Relaxed structures: Mg3ZnO4

Biaxial strain was applied to Mg3ZnO4 in the (100) plane. Positive strain is tensile. Indices refer to the conventional cell of the ordered crystal (Pmmm). On the cubic axes of the simpler crystal in which Mg and Zn aren't told apart, (100) is of the type {110}. The atoms and the rest of the lattice relaxed, so that the only stress is the imposed one.

Mg3ZnO4 (Pmmm), relaxed in PBEsol (VASP):
{"group": "Pmmm", "cell": {"a": 2.993, "b": 4.224, "c": 5.973}, "sites": [["Mg", "1h", 0.5, 0.5, 0.5], ["Mg", "2q", 0, 0, 0.2497], ["O", "1b", 0.5, 0, 0], ["O", "1d", 0.5, 0, 0.5], ["O", "2r", 0, 0.5, 0.2556], ["Zn", "1f", 0.5, 0.5, 0]]}

Mg3ZnO4 (Pmmm), relaxed in AM05 (Quantum ESPRESSO):
{"group": "Pmmm", "cell": {"a": 3.001, "b": 4.236, "c": 5.988}, "sites": [["Mg", "1h", 0.5, 0.5, 0.5], ["Mg", "2q", 0, 0, 0.2494], ["O", "1b", 0.5, 0, 0], ["O", "1d", 0.5, 0, 0.5], ["O", "2r", 0, 0.5, 0.2549], ["Zn", "1f", 0.5, 0.5, 0]]}

Mg3ZnO4 (Pmmm), relaxed in rSCAN (VASP):
{"group": "Pmmm", "cell": {"a": 2.98, "b": 4.207, "c": 5.952}, "sites": [["Mg", "1h", 0.5, 0.5, 0.5], ["Mg", "2q", 0, 0, 0.2503], ["O", "1b", 0.5, 0, 0], ["O", "1d", 0.5, 0, 0.5], ["O", "2r", 0, 0.5, 0.2563], ["Zn", "1f", 0.5, 0.5, 0]]}

Mg3ZnO4 (Pmmm), relaxed in LDA (SIESTA):
{"group": "Pmmm", "cell": {"a": 2.967, "b": 4.191, "c": 5.919}, "sites": [["Mg", "1h", 0.5, 0.5, 0.5], ["Mg", "2q", 0, 0, 0.2489], ["O", "1b", 0.5, 0, 0], ["O", "1d", 0.5, 0, 0.5], ["O", "2r", 0, 0.5, 0.2538], ["Zn", "1f", 0.5, 0.5, 0]]}

Mg3ZnO4 (Pmmm), -1% biaxial strain in the (100) plane, relaxed in PBEsol (VASP):
{"group": "Pmmm", "cell": {"a": 3.009, "b": 4.182, "c": 5.914}, "sites": [["Mg", "1h", 0.5, 0.5, 0.5], ["Mg", "2q", 0, 0, 0.2498], ["O", "1b", 0.5, 0, 0], ["O", "1d", 0.5, 0, 0.5], ["O", "2r", 0, 0.5, 0.2557], ["Zn", "1f", 0.5, 0.5, 0]]}

Mg3ZnO4 (Pmmm), -1% biaxial strain in the (100) plane, relaxed in rSCAN (VASP):
{"group": "Pmmm", "cell": {"a": 2.996, "b": 4.165, "c": 5.893}, "sites": [["Mg", "1h", 0.5, 0.5, 0.5], ["Mg", "2q", 0, 0, 0.2504], ["O", "1b", 0.5, 0, 0], ["O", "1d", 0.5, 0, 0.5], ["O", "2r", 0, 0.5, 0.2564], ["Zn", "1f", 0.5, 0.5, 0]]}

Mg3ZnO4 (Pmmm), -1% biaxial strain in the (100) plane, relaxed in LDA (SIESTA):
{"group": "Pmmm", "cell": {"a": 2.982, "b": 4.149, "c": 5.861}, "sites": [["Mg", "1h", 0.5, 0.5, 0.5], ["Mg", "2q", 0, 0, 0.2491], ["O", "1b", 0.5, 0, 0], ["O", "1d", 0.5, 0, 0.5], ["O", "2r", 0, 0.5, 0.2539], ["Zn", "1f", 0.5, 0.5, 0]]}

Mg3ZnO4 (Pmmm), +1% biaxial strain in the (100) plane, relaxed in PBEsol (VASP):
{"group": "Pmmm", "cell": {"a": 2.977, "b": 4.266, "c": 6.033}, "sites": [["Mg", "1h", 0.5, 0.5, 0.5], ["Mg", "2q", 0, 0, 0.2495], ["O", "1b", 0.5, 0, 0], ["O", "1d", 0.5, 0, 0.5], ["O", "2r", 0, 0.5, 0.2554], ["Zn", "1f", 0.5, 0.5, 0]]}

Mg3ZnO4 (Pmmm), +1% biaxial strain in the (100) plane, relaxed in rSCAN (VASP):
{"group": "Pmmm", "cell": {"a": 2.964, "b": 4.249, "c": 6.012}, "sites": [["Mg", "1h", 0.5, 0.5, 0.5], ["Mg", "2q", 0, 0, 0.2502], ["O", "1b", 0.5, 0, 0], ["O", "1d", 0.5, 0, 0.5], ["O", "2r", 0, 0.5, 0.2562], ["Zn", "1f", 0.5, 0.5, 0]]}

Mg3ZnO4 (Pmmm), +1% biaxial strain in the (100) plane, relaxed in LDA (SIESTA):
{"group": "Pmmm", "cell": {"a": 2.952, "b": 4.233, "c": 5.979}, "sites": [["Mg", "1h", 0.5, 0.5, 0.5], ["Mg", "2q", 0, 0, 0.2487], ["O", "1b", 0.5, 0, 0], ["O", "1d", 0.5, 0, 0.5], ["O", "2r", 0, 0.5, 0.2535], ["Zn", "1f", 0.5, 0.5, 0]]}

Mg3ZnO4 (Pmmm), +2% biaxial strain in the (100) plane, relaxed in PBEsol (VASP):
{"group": "Pmmm", "cell": {"a": 2.963, "b": 4.309, "c": 6.093}, "sites": [["Mg", "1h", 0.5, 0.5, 0.5], ["Mg", "2q", 0, 0, 0.2494], ["O", "1b", 0.5, 0, 0], ["O", "1d", 0.5, 0, 0.5], ["O", "2r", 0, 0.5, 0.2553], ["Zn", "1f", 0.5, 0.5, 0]]}

Mg3ZnO4 (Pmmm), +2% biaxial strain in the (100) plane, relaxed in AM05 (Quantum ESPRESSO):
{"group": "Pmmm", "cell": {"a": 2.972, "b": 4.32, "c": 6.108}, "sites": [["Mg", "1h", 0.5, 0.5, 0.5], ["Mg", "2q", 0, 0, 0.2491], ["O", "1b", 0.5, 0, 0], ["O", "1d", 0.5, 0, 0.5], ["O", "2r", 0, 0.5, 0.2546], ["Zn", "1f", 0.5, 0.5, 0]]}

Mg3ZnO4 (Pmmm), +2% biaxial strain in the (100) plane, relaxed in rSCAN (VASP):
{"group": "Pmmm", "cell": {"a": 2.951, "b": 4.291, "c": 6.071}, "sites": [["Mg", "1h", 0.5, 0.5, 0.5], ["Mg", "2q", 0, 0, 0.2501], ["O", "1b", 0.5, 0, 0], ["O", "1d", 0.5, 0, 0.5], ["O", "2r", 0, 0.5, 0.2561], ["Zn", "1f", 0.5, 0.5, 0]]}

Mg3ZnO4 (Pmmm), +2% biaxial strain in the (100) plane, relaxed in LDA (SIESTA):
{"group": "Pmmm", "cell": {"a": 2.938, "b": 4.275, "c": 6.038}, "sites": [["Mg", "1h", 0.5, 0.5, 0.5], ["Mg", "2q", 0, 0, 0.2485], ["O", "1b", 0.5, 0, 0], ["O", "1d", 0.5, 0, 0.5], ["O", "2r", 0, 0.5, 0.2534], ["Zn", "1f", 0.5, 0.5, 0]]}

Mg3ZnO4 (Pmmm), +2% biaxial strain in the (100) plane, other dimensions held, relaxed in PBEsol (VASP):
{"group": "Pmmm", "cell": {"a": 2.993, "b": 4.309, "c": 6.093}, "sites": [["Mg", "1h", 0.5, 0.5, 0.5], ["Mg", "2q", 0, 0, 0.2494], ["O", "1b", 0.5, 0, 0], ["O", "1d", 0.5, 0, 0.5], ["O", "2r", 0, 0.5, 0.2552], ["Zn", "1f", 0.5, 0.5, 0]]}

Mg3ZnO4 (Pmmm), +2% biaxial strain in the (100) plane, other dimensions held, relaxed in rSCAN (VASP):
{"group": "Pmmm", "cell": {"a": 2.98, "b": 4.291, "c": 6.071}, "sites": [["Mg", "1h", 0.5, 0.5, 0.5], ["Mg", "2q", 0, 0, 0.2501], ["O", "1b", 0.5, 0, 0], ["O", "1d", 0.5, 0, 0.5], ["O", "2r", 0, 0.5, 0.256], ["Zn", "1f", 0.5, 0.5, 0]]}

Mg3ZnO4 (Pmmm), +2% biaxial strain in the (100) plane, other dimensions held, relaxed in LDA (SIESTA):
{"group": "Pmmm", "cell": {"a": 2.967, "b": 4.275, "c": 6.038}, "sites": [["Mg", "1h", 0.5, 0.5, 0.5], ["Mg", "2q", 0, 0, 0.2485], ["O", "1b", 0.5, 0, 0], ["O", "1d", 0.5, 0, 0.5], ["O", "2r", 0, 0.5, 0.2532], ["Zn", "1f", 0.5, 0.5, 0]]}
